Computed properties of RuNiCu2Al5 (Pmm2)

This crystal was built from RuRhCu2Al5 (Pmm2; itself made from Al2Cu by substitution) by replacing Rh by Ni.

Method
PBEsol: plane-wave DFT (VASP), gave the structure
PET-OMat-S: machine-learned potential, relaxed for itself

Computing times, on virtual CPUs of a shared server
Method | k-points | One run
PBEsol (VASP) | 8×8×4 | 2.5 min on 6 CPUs
PET-OMat-S | n/a | under 1 s on 1 CPU
One run is the wall time to compute the 9-atom cell from scratch, at fixed geometry with those k-points, plus any analysis of its bands, orbitals and charges, which differs between methods.

A machine-learned potential finds that this structure, once disturbed, distorts and gains at least 203 meV per atom. The density of states is a broadened average over interpolated bands, and can be 20% or more from the value at the Fermi level itself. The spins were started parallel, and another order may lie lower.

Structure
The crystal is orthorhombic, Pmm2 (No. 25), with a = 4.042 Å, b = 4.094 Å, c = 8.317 Å. Its sites are Al 1b (0, 1/2, 0.848), 1c (1/2, 0, 0.838), 1b (0, 1/2, 0.488), 1c (1/2, 0, 0.504), 1c (1/2, 0, 0.163); Cu 1a (0, 0, 0.669), 1a (0, 0, 0.343); Ru 1b (0, 1/2, 0.163); Ni 1a (0, 0, 0.986).

Stability
At 0 K, PET-OMat-S finds it unstable, with imaginary vibration at the zone centre (down to 123i cm⁻¹).

Properties
Method | Formation energy (eV/atom) | Spin moment per atom (μB) | Volume per atom (Å³) | Density of states at E_F (states/eV per atom)
PBEsol | 0.002 | 0.04 | 15.29 | 0.65
PET-OMat-S | −0.017 | n/a | 15.65 | n/a

It has no band gap in PBEsol.